Relaxed structures: RuNi

Biaxial strain was applied to RuNi in the (0001) plane. Positive strain is tensile. Indices refer to the conventional cell of the ordered crystal (R-3m). On the cubic axes of the simpler crystal in which Ni and Ru aren't told apart, (0001) is of the type {111}. The atoms and the rest of the lattice relaxed, so that the only stress is the imposed one.

RuNi (R-3m), relaxed in LAK (VASP):
{"group": "R-3m", "cell": {"a": 2.636, "c": 12.7}, "sites": [["Ni", "3b", 0, 0, 0.5], ["Ru", "3a", 0, 0, 0]]}

RuNi (R-3m), +1% biaxial strain in the (0001) plane, relaxed in r2SCAN (VASP):
{"group": "R-3m", "cell": {"a": 2.627, "c": 12.422}, "sites": [["Ni", "3b", 0, 0, 0.5], ["Ru", "3a", 0, 0, 0]]}

RuNi (R-3m), +1% biaxial strain in the (0001) plane, relaxed in PBEsol (VASP):
{"group": "R-3m", "cell": {"a": 2.613, "c": 12.375}, "sites": [["Ni", "3b", 0, 0, 0.5], ["Ru", "3a", 0, 0, 0]]}

RuNi (R-3m), +1% biaxial strain in the (0001) plane, relaxed in LAK (VASP):
{"group": "R-3m", "cell": {"a": 2.662, "c": 12.628}, "sites": [["Ni", "3b", 0, 0, 0.5], ["Ru", "3a", 0, 0, 0]]}

RuNi (R-3m), +1% biaxial strain in the (0001) plane, relaxed in optB88-vdW (SIESTA):
{"group": "R-3m", "cell": {"a": 2.65, "c": 12.544}, "sites": [["Ni", "3b", 0, 0, 0.5], ["Ru", "3a", 0, 0, 0]]}

RuNi (R-3m), +2% biaxial strain in the (0001) plane, relaxed in r2SCAN (VASP):
{"group": "R-3m", "cell": {"a": 2.653, "c": 12.348}, "sites": [["Ni", "3b", 0, 0, 0.5], ["Ru", "3a", 0, 0, 0]]}

RuNi (R-3m), +2% biaxial strain in the (0001) plane, relaxed in PBEsol (VASP):
{"group": "R-3m", "cell": {"a": 2.639, "c": 12.303}, "sites": [["Ni", "3b", 0, 0, 0.5], ["Ru", "3a", 0, 0, 0]]}

RuNi (R-3m), +2% biaxial strain in the (0001) plane, relaxed in LAK (VASP):
{"group": "R-3m", "cell": {"a": 2.689, "c": 12.554}, "sites": [["Ni", "3b", 0, 0, 0.5], ["Ru", "3a", 0, 0, 0]]}

RuNi (R-3m), +2% biaxial strain in the (0001) plane, relaxed in optB88-vdW (SIESTA):
{"group": "R-3m", "cell": {"a": 2.677, "c": 12.471}, "sites": [["Ni", "3b", 0, 0, 0.5], ["Ru", "3a", 0, 0, 0]]}

RuNi (R-3m), +3% biaxial strain in the (0001) plane, relaxed in r2SCAN (VASP):
{"group": "R-3m", "cell": {"a": 2.679, "c": 12.272}, "sites": [["Ni", "3b", 0, 0, 0.5], ["Ru", "3a", 0, 0, 0]]}

RuNi (R-3m), +3% biaxial strain in the (0001) plane, relaxed in PBEsol (VASP):
{"group": "R-3m", "cell": {"a": 2.665, "c": 12.229}, "sites": [["Ni", "3b", 0, 0, 0.5], ["Ru", "3a", 0, 0, 0]]}

RuNi (R-3m), +3% biaxial strain in the (0001) plane, relaxed in LAK (VASP):
{"group": "R-3m", "cell": {"a": 2.715, "c": 12.476}, "sites": [["Ni", "3b", 0, 0, 0.5], ["Ru", "3a", 0, 0, 0]]}

RuNi (R-3m), +3% biaxial strain in the (0001) plane, relaxed in optB88-vdW (SIESTA):
{"group": "R-3m", "cell": {"a": 2.703, "c": 12.387}, "sites": [["Ni", "3b", 0, 0, 0.5], ["Ru", "3a", 0, 0, 0]]}

RuNi (R-3m), +3% biaxial strain in the (0001) plane, other dimensions held, relaxed in r2SCAN (VASP):
{"group": "R-3m", "cell": {"a": 2.679, "c": 12.498}, "sites": [["Ni", "3b", 0, 0, 0.5], ["Ru", "3a", 0, 0, 0]]}

RuNi (R-3m), +3% biaxial strain in the (0001) plane, other dimensions held, relaxed in PBEsol (VASP):
{"group": "R-3m", "cell": {"a": 2.665, "c": 12.449}, "sites": [["Ni", "3b", 0, 0, 0.5], ["Ru", "3a", 0, 0, 0]]}

RuNi (R-3m), +3% biaxial strain in the (0001) plane, other dimensions held, relaxed in LAK (VASP):
{"group": "R-3m", "cell": {"a": 2.715, "c": 12.7}, "sites": [["Ni", "3b", 0, 0, 0.5], ["Ru", "3a", 0, 0, 0]]}

RuNi (R-3m), +3% biaxial strain in the (0001) plane, other dimensions held, relaxed in optB88-vdW (SIESTA):
{"group": "R-3m", "cell": {"a": 2.703, "c": 12.622}, "sites": [["Ni", "3b", 0, 0, 0.5], ["Ru", "3a", 0, 0, 0]]}
